SrCa3Rh2Ag2N2 (Fmmm)

This crystal was built from Ca2RhAgN (P4/mmm) by replacing 25% of the Ca by Sr in an ordered pattern.

Method
The geometry is from r2SCAN (500 eV cutoff) under symmetry constraints. Values from the hybrid HSE06 and PBEsol follow a separate relaxation.

Computing times, on virtual CPUs of a shared AMD EPYC server
Method | k-points | One run
r2SCAN | 6×6×6 | 71 s on 1 CPU
PBEsol | 6×6×6 | 50 s on 1 CPU
r2SCAN+SOC | 6×6×6 | 87 s on 2 CPUs
HSE06 | 6×6×6 | 46 s on 8 CPUs
One run is the wall time to compute the 10-atom cell from scratch, at fixed geometry with those k-points, plus any analysis of its bands, orbitals and charges, which differs between methods.

HSE06 tends to make a metal's bands too wide and its moments too large, so a GGA is often nearer to measurement. The density of states is a broadened average over interpolated bands, and can be 20% or more from the value at the Fermi level itself.

Structure
The crystal is orthorhombic (Fmmm). Its primitive cell in fractional coordinates:
a, b, c = 6.332, 6.419, 6.419 Å; α, β, γ = 107.58°, 69.28°, 69.28°
N 0 0.2437 0.2563
N 0 0.7563 0.7437
Sr 0 0.5 0
Ca 0 0 0.5
Ca 0.5 0 0
Ca 0.5 0.5 0.5
Rh 0 0 0
Rh 0 0.5 0.5
Ag 0.5 0 0.5
Ag 0.5 0.5 0

Properties
Property | Method and value
Formation energy (eV/atom) | r2SCAN gives −0.580, HSE06 gives −0.504, PBEsol gives −0.553
Volume per atom (Å³) | r2SCAN gives 19.92, HSE06 gives 20.16, PBEsol gives 19.36
Bulk modulus (GPa) | r2SCAN gives 78, HSE06 gives 74, PBEsol gives 79
Density of states within 0.4 eV of E_F (states/eV per atom) | r2SCAN gives 0.37, HSE06 gives 0.33, PBEsol gives 0.38
Shear modulus (GPa) | r2SCAN gives 40, HSE06 gives 40, PBEsol gives 41
Debye temperature from elasticity (K) | r2SCAN gives 331, HSE06 gives 330, PBEsol gives 333

It has no band gap in r2SCAN. It has none in HSE06 either.

Stability
At 0 K, PBEsol finds no imaginary vibration at the zone centre. Its r2SCAN energy of mixing from Ca2RhAgN and Sr2RhAgN in the P4/mmm structure is +13 meV/atom.